Computed properties of ScHfRu2 (P4/mmm)

The starting structure is that of ScPt (Pm-3m), with half of the Sc replaced by Hf and Pt replaced by Ru in one ordered arrangement.

PBE: plane-wave DFT (GPAW), gave the structure
PET-OMAD-S: machine-learned potential, relaxed for itself

Computing times, on virtual CPUs of a shared server
Method | k-points | One run
PBE (GPAW) | 12×12×6 | 2.2 min on 2 CPUs
PET-OMAD-S | n/a | under 1 s on 1 CPU
One run is the wall time to compute the 4-atom cell from scratch, at fixed geometry with those k-points, plus any analysis of its bands, orbitals and charges, which differs between methods.

The density of states is a broadened average over interpolated bands, and can be 20% or more from the value at the Fermi level itself. The Fermi velocity is from interpolated bands, which at times puts it 10 to 20% too low.

The crystal is tetragonal (P4/mmm). Its primitive cell in POSCAR format:
ScHfRu2
1.0
3.2288 0 0
0 3.2288 0
0 0 6.4519
Sc Ru Hf
1 2 1
Direct
0.5 0.5 0.5
0 0 0.7539
0 0 0.2461
0.5 0.5 0

Formation energy (eV/atom): PBE gives −0.682, PET-OMAD-S gives −0.692
Volume per atom (Å³): PBE gives 16.82, PET-OMAD-S gives 16.14
Bulk modulus (GPa): PET-OMAD-S gives 164
Density of states at E_F (states/eV per atom): PBE gives 0.46
Shear modulus (GPa): PET-OMAD-S gives 74
Debye temperature from elasticity (K): PET-OMAD-S gives 341
Highest phonon at Γ (cm⁻¹): PBE gives 278, PET-OMAD-S gives 286
Mean Fermi velocity (10⁵ m/s): PBE gives 6.0

It has no band gap in PBE.

At 0 K, PBE finds no imaginary vibration at the zone centre.